Relaxed structures: Ti2CoGa

Films of Ti2CoGa with (110) faces were cut to different thicknesses. Each has the bulk's composition, and bare surfaces. Indices refer to the conventional cell of the ordered crystal (P4/mmm). The in-plane lattice was held at the bulk's, and all atoms relaxed.

Ti2CoGa (P4/mmm), relaxed in PBEsol:
{"group": "P4/mmm", "cell": {"a": 2.757, "c": 7.304}, "sites": [["Co", "1c", 0.5, 0.5, 0], ["Ga", "1d", 0.5, 0.5, 0.5], ["Ti", "2g", 0, 0, 0.2233]]}

Ti2CoGa (P4/mmm), relaxed in r2SCAN+rVV10:
{"group": "P4/mmm", "cell": {"a": 2.76, "c": 7.368}, "sites": [["Co", "1c", 0.5, 0.5, 0], ["Ga", "1d", 0.5, 0.5, 0.5], ["Ti", "2g", 0, 0, 0.2236]]}

The (110) surface of Ti2CoGa (P4/mmm), 3.9 Å film, relaxed in r2SCAN:
8
Lattice="7.3827 0 0 0 3.916 0 0 0 14.9532" pbc="T T F"
Ti 1.494 1.958 6.392
Ti 5.889 1.958 6.392
Ga 3.691 0 6.575
Co 0 0 6.702
Co 0 1.958 8.252
Ga 3.691 1.958 8.378
Ti 1.494 0 8.561
Ti 5.889 0 8.561

The (110) surface of Ti2CoGa (P4/mmm), 3.9 Å film, relaxed in PBEsol:
8
Lattice="7.3036 0 0 0 3.8995 0 0 0 14.9532" pbc="T T F"
Ti 1.499 1.95 6.418
Ti 5.805 1.95 6.418
Ga 3.652 0 6.566
Co 0 0 6.697
Co 0 1.95 8.256
Ga 3.652 1.95 8.387
Ti 1.499 0 8.535
Ti 5.805 0 8.535

The (110) surface of Ti2CoGa (P4/mmm), 3.9 Å film, relaxed in r2SCAN+rVV10:
8
Lattice="7.3684 0 0 0 3.9027 0 0 0 14.9532" pbc="T T F"
Ti 1.493 1.951 6.39
Ti 5.875 1.951 6.39
Ga 3.684 0 6.573
Co 0 0 6.699
Co 0 1.951 8.254
Ga 3.684 1.951 8.38
Ti 1.493 0 8.564
Ti 5.875 0 8.564

The (110) surface of Ti2CoGa (P4/mmm), 5.9 Å film, relaxed in r2SCAN:
12
Lattice="7.3827 0 0 0 3.916 0 0 0 16.9064" pbc="T T F"
Ti 1.453 1.958 6.435
Ti 5.929 1.958 6.435
Ga 3.691 0 6.514
Co 0 0 6.681
Ti 1.678 0 8.453
Ti 5.704 0 8.453
Co 0 1.958 8.453
Ga 3.691 1.958 8.453
Co 0 0 10.226
Ga 3.691 0 10.393
Ti 1.453 1.958 10.472
Ti 5.929 1.958 10.472

The (110) surface of Ti2CoGa (P4/mmm), 5.9 Å film, relaxed in PBEsol:
12
Lattice="7.3036 0 0 0 3.8995 0 0 0 16.9064" pbc="T T F"
Ga 3.652 0 6.5
Ti 1.451 1.95 6.467
Ti 5.853 1.95 6.467
Co 0 0 6.685
Ti 1.679 0 8.453
Ti 5.625 0 8.453
Co 0 1.95 8.453
Ga 3.652 1.95 8.453
Co 0 0 10.221
Ga 3.652 0 10.406
Ti 1.451 1.95 10.44
Ti 5.853 1.95 10.44

The (110) surface of Ti2CoGa (P4/mmm), 5.9 Å film, relaxed in r2SCAN+rVV10:
12
Lattice="7.3684 0 0 0 3.9027 0 0 0 16.9064" pbc="T T F"
Ti 1.454 1.951 6.43
Ti 5.915 1.951 6.43
Ga 3.684 0 6.513
Co 0 0 6.681
Ti 1.675 0 8.453
Ti 5.693 0 8.453
Co 0 1.951 8.453
Ga 3.684 1.951 8.453
Co 0 0 10.226
Ga 3.684 0 10.394
Ti 1.454 1.951 10.476
Ti 5.915 1.951 10.476

The (110) surface of Ti2CoGa (P4/mmm), 7.8 Å film, relaxed in r2SCAN:
16
Lattice="7.3827 0 0 0 3.916 0 0 0 18.8596" pbc="T T F"
Ti 1.455 1.958 6.422
Ti 5.928 1.958 6.422
Ga 3.691 0 6.461
Co 0 0 6.683
Ga 3.691 1.958 8.326
Co 0 1.958 8.45
Ti 1.686 0 8.46
Ti 5.696 0 8.46
Co 0 0 10.41
Ti 1.686 1.958 10.399
Ti 5.696 1.958 10.399
Ga 3.691 0 10.533
Co 0 1.958 12.176
Ti 1.455 0 12.438
Ti 5.928 0 12.438
Ga 3.691 1.958 12.399

The (110) surface of Ti2CoGa (P4/mmm), 7.8 Å film, relaxed in PBEsol:
16
Lattice="7.3036 0 0 0 3.8995 0 0 0 18.8596" pbc="T T F"
Ti 1.449 1.95 6.447
Ti 5.854 1.95 6.447
Ga 3.652 0 6.467
Co 0 0 6.688
Ga 3.652 1.95 8.34
Ti 1.673 0 8.464
Ti 5.631 0 8.464
Co 0 1.95 8.458
Co 0 0 10.402
Ti 1.673 1.95 10.395
Ti 5.631 1.95 10.395
Ga 3.652 0 10.519
Co 0 1.95 12.172
Ti 1.449 0 12.412
Ti 5.854 0 12.412
Ga 3.652 1.95 12.392

The (110) surface of Ti2CoGa (P4/mmm), 7.8 Å film, relaxed in r2SCAN+rVV10:
16
Lattice="7.3684 0 0 0 3.9027 0 0 0 18.8596" pbc="T T F"
Ti 1.456 1.951 6.422
Ti 5.913 1.951 6.422
Ga 3.684 0 6.467
Co 0 0 6.686
Ga 3.684 1.951 8.331
Ti 1.683 0 8.462
Ti 5.686 0 8.462
Co 0 1.951 8.453
Co 0 0 10.407
Ti 1.683 1.951 10.397
Ti 5.686 1.951 10.397
Ga 3.684 0 10.528
Co 0 1.951 12.174
Ti 1.456 0 12.438
Ti 5.913 0 12.438
Ga 3.684 1.951 12.392

The (110) surface of Ti2CoGa (P4/mmm), 9.8 Å film, relaxed in r2SCAN:
20
Lattice="7.3827 0 0 0 3.916 0 0 0 20.8129" pbc="T T F"
Ti 1.455 1.958 6.421
Ti 5.927 1.958 6.421
Ga 3.691 0 6.462
Co 0 0 6.683
Ga 3.691 1.958 8.331
Ti 1.675 0 8.445
Ti 5.708 0 8.445
Co 0 1.958 8.471
Co 0 0 10.406
Ga 3.691 0 10.406
Ti 1.641 1.958 10.406
Ti 5.742 1.958 10.406
Co 0 1.958 12.341
Ti 1.675 0 12.368
Ti 5.708 0 12.368
Ga 3.691 1.958 12.482
Co 0 0 14.13
Ga 3.691 0 14.351
Ti 1.455 1.958 14.392
Ti 5.927 1.958 14.392

The (110) surface of Ti2CoGa (P4/mmm), 9.8 Å film, relaxed in PBEsol:
20
Lattice="7.3036 0 0 0 3.8995 0 0 0 20.8129" pbc="T T F"
Ti 1.45 1.95 6.449
Ti 5.854 1.95 6.449
Ga 3.652 0 6.466
Co 0 0 6.689
Ga 3.652 1.95 8.35
Ti 1.663 0 8.452
Ti 5.64 0 8.452
Co 0 1.95 8.479
Co 0 0 10.406
Ga 3.652 0 10.406
Ti 1.625 1.95 10.406
Ti 5.679 1.95 10.406
Co 0 1.95 12.334
Ti 1.663 0 12.361
Ti 5.64 0 12.361
Ga 3.652 1.95 12.463
Co 0 0 14.124
Ga 3.652 0 14.347
Ti 1.45 1.95 14.364
Ti 5.854 1.95 14.364

The (110) surface of Ti2CoGa (P4/mmm), 9.8 Å film, relaxed in r2SCAN+rVV10:
20
Lattice="7.3684 0 0 0 3.9027 0 0 0 20.8129" pbc="T T F"
Ti 1.456 1.951 6.423
Ti 5.912 1.951 6.423
Ga 3.684 0 6.47
Co 0 0 6.689
Ga 3.684 1.951 8.338
Ti 1.672 0 8.45
Ti 5.697 0 8.45
Co 0 1.951 8.476
Co 0 0 10.406
Ga 3.684 0 10.406
Ti 1.639 1.951 10.406
Ti 5.729 1.951 10.406
Co 0 1.951 12.337
Ti 1.672 0 12.363
Ti 5.697 0 12.363
Ga 3.684 1.951 12.475
Co 0 0 14.124
Ga 3.684 0 14.343
Ti 1.456 1.951 14.39
Ti 5.912 1.951 14.39
